Relaxed structures: Cu2HgSiTe4

A uniaxial stress strained Cu2HgSiTe4 along [100]. Positive strain is tensile. The atoms and the rest of the lattice relaxed, so that the only stress is the imposed one.

Cu2HgSiTe4 (I-42m), relaxed in PBE0+SOC (our DFT code):
{"group": "I-42m", "cell": {"a": 6.137, "c": 11.941}, "sites": [["Cu", "4d", 0, 0.5, 0.25], ["Hg", "2a", 0, 0, 0], ["Si", "2b", 0, 0, 0.5], ["Te", "8i", 0.2292, 0.2292, 0.6324]]}

Cu2HgSiTe4 (I-42m), -0.8% uniaxial strain along [100], relaxed in r2SCAN (our DFT code):
{"group": "I222", "cell": {"a": 6.102, "b": 6.168, "c": 11.882}, "sites": [["Cu", "4j", 0, 0.5, 0.2504], ["Hg", "2a", 0, 0, 0], ["Si", "2c", 0, 0, 0.5], ["Te", "8k", 0.2293, 0.2288, 0.6351]]}

Cu2HgSiTe4 (I-42m), -0.8% uniaxial strain along [100], relaxed in PBEsol (our DFT code):
{"group": "I222", "cell": {"a": 6.046, "b": 6.112, "c": 11.798}, "sites": [["Cu", "4j", 0, 0.5, 0.2504], ["Hg", "2a", 0, 0, 0], ["Si", "2c", 0, 0, 0.5], ["Te", "8k", 0.2309, 0.2305, 0.6363]]}

Cu2HgSiTe4 (I-42m), -0.8% uniaxial strain along [100], relaxed in PBE0+SOC (our DFT code):
{"group": "I222", "cell": {"a": 6.088, "b": 6.154, "c": 11.978}, "sites": [["Cu", "4j", 0, 0.5, 0.2504], ["Hg", "2a", 0, 0, 0], ["Si", "2c", 0, 0, 0.5], ["Te", "8k", 0.2295, 0.229, 0.6323]]}

Cu2HgSiTe4 (I-42m), +0.8% uniaxial strain along [100], relaxed in r2SCAN (our DFT code):
{"group": "I222", "cell": {"a": 6.136, "b": 6.2, "c": 11.805}, "sites": [["Cu", "4j", 0, 0.5, 0.2504], ["Hg", "2a", 0, 0, 0], ["Si", "2c", 0, 0, 0.5], ["Te", "8k", 0.2291, 0.2287, 0.3647]]}

Cu2HgSiTe4 (I-42m), +0.8% uniaxial strain along [100], relaxed in PBEsol (our DFT code):
{"group": "I222", "cell": {"a": 6.078, "b": 6.143, "c": 11.718}, "sites": [["Cu", "4j", 0, 0.5, 0.2504], ["Hg", "2a", 0, 0, 0], ["Si", "2c", 0, 0, 0.5], ["Te", "8k", 0.2308, 0.2304, 0.3635]]}

Cu2HgSiTe4 (I-42m), +0.8% uniaxial strain along [100], relaxed in PBE0+SOC (our DFT code):
{"group": "I222", "cell": {"a": 6.12, "b": 6.186, "c": 11.904}, "sites": [["Cu", "4j", 0, 0.5, 0.2504], ["Hg", "2a", 0, 0, 0], ["Si", "2c", 0, 0, 0.5], ["Te", "8k", 0.2293, 0.2289, 0.3675]]}

Cu2HgSiTe4 (I-42m), +1.6% uniaxial strain along [100], relaxed in r2SCAN (our DFT code):
{"group": "I222", "cell": {"a": 6.118, "b": 6.249, "c": 11.77}, "sites": [["Cu", "4j", 0, 0.5, 0.2508], ["Hg", "2a", 0, 0, 0], ["Si", "2c", 0, 0, 0.5], ["Te", "8k", 0.2292, 0.2283, 0.3646]]}

Cu2HgSiTe4 (I-42m), +1.6% uniaxial strain along [100], relaxed in PBEsol (our DFT code):
{"group": "I222", "cell": {"a": 6.063, "b": 6.192, "c": 11.679}, "sites": [["Cu", "4j", 0, 0.5, 0.2508], ["Hg", "2a", 0, 0, 0], ["Si", "2c", 0, 0, 0.5], ["Te", "8k", 0.231, 0.2301, 0.3634]]}

Cu2HgSiTe4 (I-42m), +1.6% uniaxial strain along [100], relaxed in PBE0+SOC (our DFT code):
{"group": "I222", "cell": {"a": 6.104, "b": 6.235, "c": 11.868}, "sites": [["Cu", "4j", 0, 0.5, 0.2508], ["Hg", "2a", 0, 0, 0], ["Si", "2c", 0, 0, 0.5], ["Te", "8k", 0.2294, 0.2285, 0.3674]]}

Cu2HgSiTe4 (I-42m), +1.6% uniaxial strain along [100], relaxed in LDA (CP2K):
{"group": "I222", "cell": {"a": 6.035, "b": 6.165, "c": 11.67}, "sites": [["Cu", "4j", 0, 0.5, 0.2509], ["Hg", "2a", 0, 0, 0], ["Si", "2c", 0, 0, 0.5], ["Te", "8k", 0.231, 0.2301, 0.3638]]}

Cu2HgSiTe4 (I-42m), +1.6% uniaxial strain along [100], other dimensions held, relaxed in r2SCAN (our DFT code):
{"group": "I222", "cell": {"a": 6.151, "b": 6.249, "c": 11.845}, "sites": [["Cu", "4j", 0, 0.5, 0.2505], ["Hg", "2a", 0, 0, 0], ["Si", "2c", 0, 0, 0.5], ["Te", "8k", 0.2289, 0.2283, 0.3648]]}

Cu2HgSiTe4 (I-42m), +1.6% uniaxial strain along [100], other dimensions held, relaxed in PBEsol (our DFT code):
{"group": "I222", "cell": {"a": 6.095, "b": 6.192, "c": 11.758}, "sites": [["Cu", "4j", 0, 0.5, 0.2506], ["Hg", "2a", 0, 0, 0], ["Si", "2c", 0, 0, 0.5], ["Te", "8k", 0.2307, 0.2301, 0.3635]]}

Cu2HgSiTe4 (I-42m), +1.6% uniaxial strain along [100], other dimensions held, relaxed in PBE0+SOC (our DFT code):
{"group": "I222", "cell": {"a": 6.137, "b": 6.235, "c": 11.94}, "sites": [["Cu", "4j", 0, 0.5, 0.2505], ["Hg", "2a", 0, 0, 0], ["Si", "2c", 0, 0, 0.5], ["Te", "8k", 0.2291, 0.2285, 0.3677]]}
